Relaxed structures: Au2AgCuIn2

In Au2AgCuIn2, every Cu atom was replaced by Co, Ni or Pd. Each began in the structure of Au2AgCuIn2, and the atoms and the lattice relaxed within its symmetry.

Au2AgCuIn2 (C2), relaxed in r2SCAN (our DFT code):
{"group": "C2", "cell": {"a": 8.972, "b": 5.476, "c": 5.288, "beta": 121.6}, "sites": [["Ag", "2a", 0, 0.0014, 0], ["Au", "4c", 0.2184, 0.3748, 0.4117], ["Cu", "2b", 0, 0.1107, 0.5], ["In", "4c", 0.1332, 0.5691, 0.8539]]}

Au2AgCuIn2 (C2), relaxed in HSE06 (our DFT code):
{"group": "C2", "cell": {"a": 9.152, "b": 5.377, "c": 5.36, "beta": 121.96}, "sites": [["Ag", "2a", 0, 0.0048, 0], ["Au", "4c", 0.2147, 0.3803, 0.4146], ["Cu", "2b", 0, 0.0974, 0.5], ["In", "4c", 0.134, 0.5686, 0.8518]]}

Au2AgCuIn2 (C2), relaxed in LDA (SIESTA):
{"group": "C2", "cell": {"a": 8.85, "b": 5.38, "c": 5.192, "beta": 122.4}, "sites": [["Ag", "2a", 0, 0.0083, 0], ["Au", "4c", 0.2129, 0.3722, 0.4222], ["Cu", "2b", 0, 0.0866, 0.5], ["In", "4c", 0.1352, 0.5804, 0.8617]]}

Au2AgCoIn2 (C2), spin-polarized, not the ground state, unstable to distortion according to a learned potential, relaxed in LDA (SIESTA) (doubtful):
{"group": "C2", "cell": {"a": 9.046, "b": 5.197, "c": 5.325, "beta": 124.52}, "sites": [["Ag", "2a", 0, 0.0071, 0], ["Au", "4c", 0.2346, 0.3702, 0.4186], ["Co", "2b", 0, 0.1374, 0.5], ["In", "4c", 0.1296, 0.5575, 0.8505]]}

Au2AgNiIn2 (C2), relaxed in LDA (SIESTA):
{"group": "C2", "cell": {"a": 8.734, "b": 5.312, "c": 5.231, "beta": 121.55}, "sites": [["Ag", "2a", 0, 0.0167, 0], ["Au", "4c", 0.2481, 0.3615, 0.429], ["In", "4c", 0.1226, 0.5532, 0.854], ["Ni", "2b", 0, 0.1539, 0.5]]}

Au2AgPdIn2 (C2), relaxed in r2SCAN (our DFT code) (doubtful: the cells may differ in a second way, such as a distortion that only some of them made, so their differences needn't come from the stated change):
{"group": "C2", "cell": {"a": 9.021, "b": 5.031, "c": 5.647, "beta": 121.4}, "sites": [["Ag", "2a", 0, 0.063, 0], ["Au", "4c", 0.1718, 0.575, 0.9979], ["In", "4c", 0.1586, 0.429, 0.4813], ["Pd", "2b", 0, 0.9291, 0.5]]}

Au2AgPdIn2 (C2), relaxed in HSE06 (our DFT code) (doubtful: the cells may differ in a second way, such as a distortion that only some of them made, so their differences needn't come from the stated change):
{"group": "C2", "cell": {"a": 9.21, "b": 4.969, "c": 5.693, "beta": 122.43}, "sites": [["Ag", "2a", 0, 0.0615, 0], ["Au", "4c", 0.1725, 0.571, 0.0027], ["In", "4c", 0.1577, 0.4342, 0.4846], ["Pd", "2b", 0, 0.9281, 0.5]]}

Au2AgPdIn2 (C2), relaxed in LDA (SIESTA) (doubtful: the cells may differ in a second way, such as a distortion that only some of them made, so their differences needn't come from the stated change):
{"group": "C2", "cell": {"a": 8.743, "b": 5.005, "c": 5.521, "beta": 121.24}, "sites": [["Ag", "2a", 0, 0.0712, 0], ["Au", "4c", 0.1703, 0.5825, 0.9989], ["In", "4c", 0.162, 0.4205, 0.487], ["Pd", "2b", 0, 0.9227, 0.5]]}
